Sn2Cd3SeTe4 (I4mm)

Sn2Cd3SeTe4 was derived from Pb2Zn3SeTe4 (I4mm; itself made from ZnTe by substitution) by replacing Zn by Cd, then replacing Pb by Sn.

r2SCAN: meta-GGA DFT (VASP), gave the structure
PBEsol: plane-wave DFT (VASP), relaxed for itself
SevenNet-0: machine-learned potential, relaxed for itself

Computing times, on virtual CPUs of a shared Intel Xeon server
Method | k-points | One run
r2SCAN (VASP) | 8×8×8 | 3.9 min on 6 CPUs
PBEsol (VASP) | 8×8×8 | 4.1 min on 2 CPUs
r2SCAN-L (VASP) | 8×8×8 | 2.8 min on 4 CPUs
rSCAN (VASP) | 8×8×8 | 14 min on 2 CPUs
HSE06 (VASP) | 8×8×8 | 2.7 h on 16 CPUs
SevenNet-0 | n/a | under 1 s on 1 CPU
One run is the wall time to compute the 10-atom cell from scratch, at fixed geometry with those k-points, plus any analysis of its bands, orbitals and charges, which differs between methods. HSE06 (VASP) takes its exact exchange from every second k-point along each axis.

A machine-learned potential finds that this structure, once disturbed, distorts and gains at least 10 meV per atom. The density of states is a broadened average over interpolated bands, and can be 20% or more from the value at the Fermi level itself.

Tetragonal, I4mm (No. 107), with a = 4.352 Å, c = 30.387 Å
Cd 2a (0, 0, 0.6047), 2a (0, 0, 0.1998), 2a (0, 0, 0.4006)
Se 2a (0, 0, 0.6995)
Te 2a (0, 0, 0.1057), 2a (0, 0, 0.2966), 2a (0, 0, 0.8994), 2a (0, 0, 0.5033)
Sn 2a (0, 0, 0.9992), 2a (0, 0, 0.7911)

At 0 K, SevenNet-0 finds it unstable, with imaginary vibration at the zone centre (down to 54i cm⁻¹).

Property | r2SCAN | PBEsol | SevenNet-0
Formation energy (eV/atom) | −0.376 | −0.299 | −0.340
Volume per atom (Å³) | 28.78 | 27.69 | 29.51
Density of states at E_F (states/eV per atom) | 0.17 | 0.20 | n/a

It has no band gap in r2SCAN. It has none in HSE06 either.